Relaxed structures: PtN2

The outermost plane of N on both faces of a (001) film of PtN2 was replaced by P, As or Sb. The film has 30 atoms in its cell. They relaxed, at the in-plane lattice that an earlier step gave it.

A (001) film of PtN2, about 12 Å thick, relaxed in PBEsol (VASP):
30
Lattice="4.7997 0 0 0 4.7997 0 0 0 23.4182" pbc="T T F"
N 4.384 0.429 6.48
N 2.815 2.828 6.48
Pt 4.77 2.392 6.84
Pt 2.429 4.792 6.84
N 2.017 2.02 7.166
N 0.383 4.42 7.166
N 4.391 1.983 8.891
N 2.809 4.383 8.891
Pt 2.389 2.384 9.255
Pt 0.01 4.784 9.255
N 1.998 0.396 9.655
N 0.402 2.795 9.655
N 4.398 0.402 11.325
N 2.801 2.802 11.325
Pt 2.4 0 11.709
Pt 0 2.4 11.709
N 1.998 1.998 12.093
N 0.401 4.398 12.093
N 4.397 2.004 13.763
N 2.802 4.404 13.763
Pt 4.789 0.016 14.164
Pt 2.41 2.416 14.164
N 1.991 0.417 14.527
N 0.409 2.817 14.527
N 4.416 0.38 16.253
N 2.783 2.78 16.253
Pt 2.37 0.008 16.578
Pt 0.029 2.408 16.578
N 1.985 1.971 16.939
N 0.415 4.371 16.939

A (001) film of PtN2, about 12 Å thick, with P for the outermost N, relaxed in PBEsol (VASP):
30
Lattice="4.7997 0 0 0 4.7997 0 0 0 23.4576" pbc="T T F"
P 4.422 0.477 6.034
P 2.777 2.877 6.034
Pt 2.239 0.203 6.485
Pt 0.161 2.603 6.485
N 2.042 2.103 7.327
N 0.358 4.503 7.327
N 4.387 1.994 8.963
N 2.813 4.394 8.963
Pt 4.788 0.009 9.307
Pt 2.411 2.408 9.307
N 2.012 0.394 9.669
N 0.388 2.793 9.669
N 4.392 0.408 11.319
N 2.807 2.808 11.319
Pt 2.4 0 11.729
Pt 0 2.4 11.729
N 1.992 1.992 12.139
N 0.408 4.392 12.139
N 4.412 2.006 13.789
N 2.787 4.406 13.789
Pt 2.388 2.391 14.15
Pt 0.012 4.791 14.15
N 1.987 0.406 14.495
N 0.413 2.806 14.495
N 4.442 0.297 16.131
N 2.758 2.696 16.131
Pt 4.638 2.197 16.973
Pt 2.561 4.597 16.973
P 2.023 1.923 17.423
P 0.377 4.323 17.423

A (001) film of PtN2, about 12 Å thick, with As for the outermost N, relaxed in PBEsol (VASP):
30
Lattice="4.7997 0 0 0 4.7997 0 0 0 23.4576" pbc="T T F"
As 4.643 0.246 5.778
As 2.556 2.646 5.778
Pt 2.366 0.02 6.853
Pt 0.033 2.419 6.853
N 1.95 1.94 7.414
N 0.45 4.34 7.414
N 4.378 1.984 8.924
N 2.822 4.384 8.924
Pt 4.799 0.003 9.33
Pt 2.401 2.403 9.33
N 1.999 0.402 9.72
N 0.4 2.802 9.72
N 4.389 0.41 11.322
N 2.811 2.81 11.322
Pt 2.4 0 11.729
Pt 0 2.4 11.729
N 1.989 1.99 12.135
N 0.411 4.39 12.135
N 4.399 1.997 13.738
N 2.8 4.397 13.738
Pt 2.399 2.397 14.127
Pt 0.001 4.797 14.127
N 1.978 0.416 14.533
N 0.422 2.816 14.533
N 4.349 0.46 16.043
N 2.85 2.859 16.043
Pt 4.766 2.38 16.605
Pt 2.433 4.78 16.605
As 2.243 2.154 17.68
As 0.156 4.553 17.68

A (001) film of PtN2, about 12 Å thick, with Sb for the outermost N, relaxed in PBEsol (VASP):
30
Lattice="4.7997 0 0 0 4.7997 0 0 0 23.4576" pbc="T T F"
Sb 4.774 0.196 5.44
Sb 2.426 2.596 5.44
Pt 2.484 0.042 6.87
Pt 4.715 2.442 6.87
N 1.858 1.934 7.386
N 0.542 4.333 7.386
N 4.363 1.985 8.945
N 2.836 4.384 8.945
Pt 0.016 0.002 9.324
Pt 2.383 2.402 9.324
N 2.006 0.405 9.723
N 0.394 2.805 9.723
N 4.39 0.409 11.321
N 2.809 2.809 11.321
Pt 2.4 0 11.729
Pt 0 2.4 11.729
N 1.99 1.991 12.137
N 0.41 4.391 12.137
N 4.406 1.995 13.735
N 2.793 4.395 13.735
Pt 2.416 2.398 14.133
Pt 4.783 4.798 14.133
N 1.964 0.415 14.513
N 0.436 2.815 14.513
N 4.258 0.466 16.072
N 2.942 2.866 16.072
Pt 0.084 2.358 16.588
Pt 2.316 4.757 16.588
Sb 2.374 2.203 18.018
Sb 0.026 4.603 18.018
